Crystal record: Pt3IrGeSi3 (Pm)

This crystal was built from Pt3NiGeSi3 (Pm; itself made from PtSi by substitution) by replacing Ni by Ir.

The geometry is from PBE (420 eV cutoff) under symmetry constraints. Values from the machine-learned potential MACE-MPA-0 follow a separate relaxation.

Computing times, on virtual CPUs of a shared Intel Xeon (Granite Rapids) server
Method | k-points | One run
PBE | 7×11×7 | 2.8 min on 2 CPUs
r2SCAN+rVV10 | 7×11×7 | 4.4 min on 1 CPU
MACE-MPA-0 | n/a | under 1 s on 1 CPU
One run is the wall time to compute the 8-atom cell from scratch, at fixed geometry with those k-points, plus any analysis of its bands, orbitals and charges, which differs between methods.

The density of states is a broadened average over interpolated bands, and can be 20% or more from the value at the Fermi level itself.

The crystal is monoclinic (Pm). Its primitive cell in extended XYZ format, in Å:
8
Lattice="5.5996 0 0.0206 0 -3.6418 0 -0.021 0 -6.0653" pbc="T T T"
Si 3.746 0 -5.594
Si 1.826 -1.821 -0.533
Si 1.026 0 -3.521
Ir 2.739 0 -1.824
Ge 4.537 -1.821 -2.472
Pt 2.798 -1.821 -4.257
Pt 0.004 0 -1.112
Pt 0.039 -1.821 -4.886

Formation energy (eV/atom): PBE gives −0.633, MACE-MPA-0 gives −0.642
Volume per atom (Å³): PBE gives 15.46, MACE-MPA-0 gives 15.39
Bulk modulus (GPa): MACE-MPA-0 gives 196
Density of states at E_F (states/eV per atom): PBE gives 0.26

It has no band gap in PBE.

At 0 K, MACE-MPA-0 finds no imaginary vibration in a supercell of 64 atoms.